Orthorhombic Ta6NbC7 from first principles

The starting structure is that of TaC (Fm-3m), with 1/7 of the Ta replaced by Nb in one ordered arrangement.

Method
The geometry is from r2SCAN (our DFT code, 500 eV cutoff) under symmetry constraints. Values from PBEsol (our DFT code) and the machine-learned potential PET-OMat-S follow a separate relaxation.

Computing times, on virtual CPUs of a shared Intel Xeon (Granite Rapids) server
Method | k-points | One run
r2SCAN (our DFT code) | 10×10×10 | 2.4 min on 4 CPUs
r2SCAN (VASP) | 10×10×10 | not given
PBEsol (our DFT code) | 10×10×10 | 3 min on 2 CPUs
r2SCAN+SOC (our DFT code) | 10×10×10 | 17 min on 4 CPUs
PET-OMat-S | n/a | under 1 s on 1 CPU
One run is the wall time to compute the 14-atom cell from scratch, at fixed geometry with those k-points, plus any analysis of its bands, orbitals and charges, which differs between methods.

The formation energy's elemental references include diamond-cubic C. The density of states is a broadened average over interpolated bands, and can be 20% or more from the value at the Fermi level itself.

Structure
Orthorhombic, Immm (No. 71), with a = 3.154 Å, b = 4.469 Å, c = 22.100 Å
C 4j (0, 1/2, 0.1428), 4j (1/2, 0, 0.2143), 4j (1/2, 0, 0.0725), 2d (0, 1/2, 0)
Nb 2a (0, 0, 0)
Ta 4i (0, 0, 0.1430), 4i (0, 0, 0.2856), 4i (0, 0, 0.4290)

Properties
Property | Method and value
Formation energy (eV/atom) | r2SCAN gives −0.738, PBEsol gives −0.681, PET-OMat-S gives −0.625
Volume per atom (Å³) | r2SCAN gives 11.13, PBEsol gives 10.95, PET-OMat-S gives 11.25
Bulk modulus (GPa) | PET-OMat-S gives 314
Density of states within 0.4 eV of E_F (states/eV per atom) | r2SCAN gives 0.31, PBEsol gives 0.32
Highest phonon at Γ (cm⁻¹) | PBEsol gives 665, PET-OMat-S gives 620

It has no band gap in r2SCAN, and the states at the Fermi level are mainly Ta d.

Stability
At 0 K, PBEsol finds no imaginary vibration at the zone centre.